Relaxed structures: Na3Sb

In Na3Sb, every Sb atom was replaced by As or Bi. Each began in the structure of Na3Sb, and the atoms and the lattice relaxed within its symmetry.

Na3Sb (P63/mmc), relaxed in PBEsol+D4:
{"group": "P6_3/mmc", "cell": {"a": 5.288, "c": 9.398}, "sites": [["Na", "2b", 0, 0, 0.25], ["Na", "4f", "1/3", "2/3", 0.5827], ["Sb", "2c", "1/3", "2/3", 0.25]]}

Na3As (P63/mmc), relaxed in PBEsol+D4:
{"group": "P6_3/mmc", "cell": {"a": 5.02, "c": 8.936}, "sites": [["As", "2c", "1/3", "2/3", 0.25], ["Na", "2b", 0, 0, 0.25], ["Na", "4f", "1/3", "2/3", 0.5803]]}

Na3As (P63/mmc), relaxed in r2SCAN:
{"group": "P6_3/mmc", "cell": {"a": 5.04, "c": 8.977}, "sites": [["As", "2c", "1/3", "2/3", 0.25], ["Na", "2b", 0, 0, 0.25], ["Na", "4f", "1/3", "2/3", 0.5809]]}

Na3Bi (P63/mmc), relaxed in PBEsol+D4:
{"group": "P6_3/mmc", "cell": {"a": 5.389, "c": 9.583}, "sites": [["Bi", "2c", "1/3", "2/3", 0.25], ["Na", "2b", 0, 0, 0.25], ["Na", "4f", "1/3", "2/3", 0.5827]]}

Na3As (P63/mmc), held on the lattice of Na3Sb, relaxed in PBEsol+D4:
{"group": "P6_3/mmc", "cell": {"a": 5.288, "c": 9.398}, "sites": [["As", "2c", "1/3", "2/3", 0.25], ["Na", "2b", 0, 0, 0.25], ["Na", "4f", "1/3", "2/3", 0.5778]]}

Na3As (P63/mmc), held on the lattice of Na3Sb, relaxed in r2SCAN:
{"group": "P6_3/mmc", "cell": {"a": 5.328, "c": 9.481}, "sites": [["As", "2c", "1/3", "2/3", 0.25], ["Na", "2b", 0, 0, 0.25], ["Na", "4f", "1/3", "2/3", 0.5782]]}
